Tetragonal Mg2Ti2Au2AgZn from first principles

Mg2Ti2Au2AgZn was built from Mg2Sc2Au2AgZn (P-4m2) by replacing Sc by Ti.

Method
The DFT code relaxed the cell in r2SCAN, with the DFT code's soft PAW datasets, plane waves to 500 eV, Gaussian smearing of 0.1 eV. A copy was also relaxed with the hybrid HSE06.

Computing times, on virtual CPUs of a shared AMD EPYC server
Method | k-points | One run
r2SCAN | 9×9×6 | 86 s on 1 CPU
r2SCAN+SOC | 9×9×6 | 92 s on 2 CPUs
HSEsol | 7×7×5 | 58 s on 6 CPUs
HSE06 | 7×7×5 | 58 s on 6 CPUs
One run is the wall time to compute the 8-atom cell from scratch, at fixed geometry with those k-points, plus any analysis of its bands, orbitals and charges, which differs between methods.

The resistivity is only the part that phonons cause in a perfect, ordered crystal, by the Boltzmann equation with harmonic phonons and no thermal expansion. In tests, half of 74 compounds measured 1.1 to 2 times r2SCAN's value, or 1.2 to 2.1 times PBEsol's, in part from their defects. A quarter measured more, carbides often several times as much, and a few about a third less than was computed. Spin-orbit coupling is left out, and can matter with Au: in tests with Ta, W, Re, Ir and Pt, leaving it out put the resistivity 4 to 36% low. The mean over directions is the inverse of the mean conductivity, and is near a polycrystal's value. HSE06 tends to make a metal's bands too wide and its moments too large, so a GGA is often nearer to measurement.

Properties
Formation energy (eV/atom): r2SCAN gives −0.326, HSE06 gives −0.280
Volume per atom (Å³): r2SCAN gives 16.79, HSE06 gives 16.88
Resistivity from phonons at 300 K (mean over directions), in μΩ cm: r2SCAN gives 28.3

It has no band gap in r2SCAN, and the states at the Fermi level are mainly Ti d. It has none in HSEsol or HSE06 either.

Stability
At 0 K, r2SCAN finds no imaginary vibration in a supercell of 144 atoms, though the machine-learned potential PET-MAD-S 1.6 finds it unstable, with imaginary vibration in a supercell of 64 atoms (down to 29i cm⁻¹).

Structure
{"space_group": "P-4m2 (No. 115)", "abc_angstrom": [4.562, 4.562, 6.456], "angles": [90, 90, 90], "sites": [["Mg", "2g", 0.5, 0, 0.2491], ["Ti", "2g", 0, 0.5, 0.2569], ["Zn", "1c", 0.5, 0.5, 0.5], ["Ag", "1a", 0, 0, 0], ["Au", "1b", 0.5, 0.5, 0], ["Au", "1d", 0, 0, 0.5]]}